Trigonal Pd2Zn3 from first principles

Pd2Zn3 was derived from Pd2In3 (P-3m1) by replacing In by Zn.

How was it computed?
Structure relaxed by r2SCAN in our DFT code. Relaxed separately: the hybrid HSE06 (our DFT code), PBEsol (our DFT code) and the machine-learned potential PET-OMat-S.

Computing times, on virtual CPUs of a shared AMD EPYC server
Method | k-points | One run
r2SCAN (our DFT code) | 10×10×7 | 33 s on 1 CPU
PBEsol (our DFT code) | 10×10×7 | 25 s on 1 CPU
r2SCAN+D3(BJ) (our DFT code) | 10×10×7 | 92 s on 1 CPU
rMS-RPBEl (VASP) | 10×10×7 | not given
HSE06 (our DFT code) | 8×8×6 | 43 s on 4 CPUs
HSE03 (our DFT code) | 8×8×6 | 35 s on 4 CPUs
PET-OMat-S | n/a | under 1 s on 1 CPU
One run is the wall time to compute the 5-atom cell from scratch, at fixed geometry with those k-points, plus any analysis of its bands, orbitals and charges, which differs between methods.

HSE06 tends to make a metal's bands too wide and its moments too large, so a GGA is often nearer to measurement. The density of states is a broadened average over interpolated bands, and can be 20% or more from the value at the Fermi level itself.

Where are the atoms?
The crystal is trigonal (P-3m1). Its primitive cell in JSON:
{"lattice_angstrom": [[4.2178, 0.0, 0.0], [-2.1089, 3.6527, 0.0], [0.0, 0.0, 5.1402]], "species": ["Pd", "Pd", "Zn", "Zn", "Zn"], "fractional": [[0.3333, 0.6667, 0.1578], [0.6667, 0.3333, 0.8422], [0.0, 0.0, 0.0], [0.3333, 0.6667, 0.6479], [0.6667, 0.3333, 0.3521]]}

What does the calculation predict?
Property | r2SCAN | HSE06 | PBEsol | PET-OMat-S
Formation energy (eV/atom) | −0.383 | −0.487 | −0.343 | −0.381
Volume per atom (Å³) | 15.84 | 16.30 | 15.61 | 16.53
Bulk modulus (GPa) | n/a | 105 | 123 | 102
Density of states at E_F (states/eV per atom) | 0.35 | 0.29 | 0.37 | n/a
Highest phonon at Γ (cm⁻¹) | 219 | 213 | 225 | 207

It has no band gap in r2SCAN, and the states at the Fermi level are mainly Zn p, Pd s and Zn s. It has none in HSE06 or HSE03 either.

What is known of its stability?
At 0 K, r2SCAN finds no imaginary vibration at the zone centre.